Relaxed structures: MoRu6

Biaxial strain was applied to MoRu6 in the (001) plane. Positive strain is tensile. Indices refer to the conventional cell of the ordered crystal (C2/m). On the cubic axes of the simpler crystal in which Mo and Ru aren't told apart, (001) is of the type {210}. The atoms and the rest of the lattice relaxed, so that the only stress is the imposed one.

MoRu6 (C2/m), relaxed in r2SCAN (VASP):
{"group": "C2/m", "cell": {"a": 8.554, "b": 3.807, "c": 6.035, "beta": 98.09}, "sites": [["Mo", "2a", 0, 0, 0], ["Ru", "4i", 0.0742, 0.5, 0.7137], ["Ru", "4i", 0.1441, 0, 0.4287], ["Ru", "4i", 0.215, 0.5, 0.1474]]}

MoRu6 (C2/m), relaxed in PBEsol (GPAW):
{"group": "C2/m", "cell": {"a": 8.493, "b": 3.785, "c": 5.996, "beta": 98.12}, "sites": [["Mo", "2a", 0, 0, 0], ["Ru", "4i", 0.0739, 0.5, 0.7136], ["Ru", "4i", 0.1437, 0, 0.4288], ["Ru", "4i", 0.2147, 0.5, 0.1467]]}

MoRu6 (C2/m), -0.8% biaxial strain in the (001) plane, relaxed in r2SCAN (VASP):
{"group": "C2/m", "cell": {"a": 8.485, "b": 3.776, "c": 6.082, "beta": 98.3}, "sites": [["Mo", "2a", 0, 0, 0], ["Ru", "4i", 0.0738, 0.5, 0.7135], ["Ru", "4i", 0.1437, 0, 0.4296], ["Ru", "4i", 0.2148, 0.5, 0.1471]]}

MoRu6 (C2/m), -0.8% biaxial strain in the (001) plane, relaxed in PBEsol (GPAW):
{"group": "C2/m", "cell": {"a": 8.425, "b": 3.755, "c": 6.041, "beta": 98.31}, "sites": [["Mo", "2a", 0, 0, 0], ["Ru", "4i", 0.0736, 0.5, 0.7134], ["Ru", "4i", 0.1434, 0, 0.4295], ["Ru", "4i", 0.2147, 0.5, 0.1466]]}

MoRu6 (C2/m), -1.6% biaxial strain in the (001) plane, relaxed in r2SCAN (VASP):
{"group": "C2/m", "cell": {"a": 8.417, "b": 3.746, "c": 6.129, "beta": 98.49}, "sites": [["Mo", "2a", 0, 0, 0], ["Ru", "4i", 0.0734, 0.5, 0.7131], ["Ru", "4i", 0.1433, 0, 0.4303], ["Ru", "4i", 0.2147, 0.5, 0.147]]}

MoRu6 (C2/m), -1.6% biaxial strain in the (001) plane, relaxed in PBEsol (GPAW):
{"group": "C2/m", "cell": {"a": 8.357, "b": 3.725, "c": 6.086, "beta": 98.48}, "sites": [["Mo", "2a", 0, 0, 0], ["Ru", "4i", 0.0732, 0.5, 0.713], ["Ru", "4i", 0.1431, 0, 0.43], ["Ru", "4i", 0.2146, 0.5, 0.1466]]}

MoRu6 (C2/m), -2.4% biaxial strain in the (001) plane, relaxed in r2SCAN (VASP):
{"group": "C2/m", "cell": {"a": 8.349, "b": 3.715, "c": 6.176, "beta": 98.64}, "sites": [["Mo", "2a", 0, 0, 0], ["Ru", "4i", 0.0729, 0.5, 0.7125], ["Ru", "4i", 0.1431, 0, 0.4308], ["Ru", "4i", 0.2146, 0.5, 0.1469]]}

MoRu6 (C2/m), -2.4% biaxial strain in the (001) plane, relaxed in PBEsol (GPAW):
{"group": "C2/m", "cell": {"a": 8.289, "b": 3.694, "c": 6.131, "beta": 98.62}, "sites": [["Mo", "2a", 0, 0, 0], ["Ru", "4i", 0.0728, 0.5, 0.7124], ["Ru", "4i", 0.143, 0, 0.4304], ["Ru", "4i", 0.2145, 0.5, 0.1466]]}

MoRu6 (C2/m), -2.4% biaxial strain in the (001) plane, other dimensions held, relaxed in r2SCAN (VASP):
{"group": "C2/m", "cell": {"a": 8.349, "b": 3.715, "c": 6.033, "beta": 97.9}, "sites": [["Mo", "2a", 0, 0, 0], ["Ru", "4i", 0.0734, 0.5, 0.7136], ["Ru", "4i", 0.1432, 0, 0.4301], ["Ru", "4i", 0.2148, 0.5, 0.147]]}

MoRu6 (C2/m), -2.4% biaxial strain in the (001) plane, other dimensions held, relaxed in PBEsol (GPAW):
{"group": "C2/m", "cell": {"a": 8.289, "b": 3.694, "c": 5.993, "beta": 97.92}, "sites": [["Mo", "2a", 0, 0, 0], ["Ru", "4i", 0.0732, 0.5, 0.7134], ["Ru", "4i", 0.1431, 0, 0.4299], ["Ru", "4i", 0.2147, 0.5, 0.1466]]}
